In2SnS (P1)

This crystal was derived from In2SnS (I-42d) by rearranging the S and Sn atoms into a pattern of space group P1.

Method
The geometry is from r2SCAN (VASP, 450 eV cutoff). Values from PBEsol (VASP) and the machine-learned potential SevenNet-0 follow a separate relaxation.

Computing times, on virtual CPUs of a shared Intel Xeon server
Method | k-points | One run
r2SCAN (VASP) | 5×5×4 | not given
r2SCAN (GPAW) | 5×5×4 | 22 min on 8 CPUs
PBEsol (VASP) | 5×5×4 | not given
HSE06 (VASP) | 3×3×2 | not given
SevenNet-0 | n/a | under 1 s on 1 CPU
One run is the wall time to compute the 16-atom cell from scratch, at fixed geometry with those k-points, plus any analysis of its bands, orbitals and charges, which differs between methods.

The formation energy's elemental references include the S8 molecule. The density of states is a broadened average over interpolated bands, and can be 20% or more from the value at the Fermi level itself.

Structure
The crystal is triclinic (P1). Its primitive cell in POSCAR format:
In2SnS
1.0
-3.1432 3.1314 6.1198
3.2135 -3.206 6.1907
6.4482 6.43 -0.0006
S Sn In
4 4 8
Direct
0.0123 0.4977 0.2285
0.4895 0.0013 0.7617
0.5006 0.5039 0.0115
0.4936 0.9913 0.2398
0.983 0.0073 0.4972
0.9913 0.5197 0.7472
0.9699 0.0022 0.0107
0.5467 0.4826 0.5079
0.3866 0.3697 0.2551
0.8546 0.8996 0.7507
0.9298 0.375 0.4759
0.3585 0.877 0.0008
0.867 0.8574 0.2572
0.3793 0.3735 0.7588
0.8695 0.3785 0.9955
0.368 0.8634 0.5014

Properties
Property | Method and value
Formation energy (eV/atom) | r2SCAN gives −0.248, PBEsol gives −0.132, SevenNet-0 gives −0.219
Volume per atom (Å³) | r2SCAN gives 31.44, PBEsol gives 30.73, SevenNet-0 gives 32.85
Bulk modulus (GPa) | SevenNet-0 gives 22
Density of states within 0.4 eV of E_F (states/eV per atom) | r2SCAN gives 0.20, PBEsol gives 0.24

It has no band gap in r2SCAN, and the states at the Fermi level are mainly Sn p and In p.

Stability
At 0 K, SevenNet-0 finds no imaginary vibration at the zone centre. In r2SCAN another ordering, of space group Fdd2, lies 56 meV/atom lower.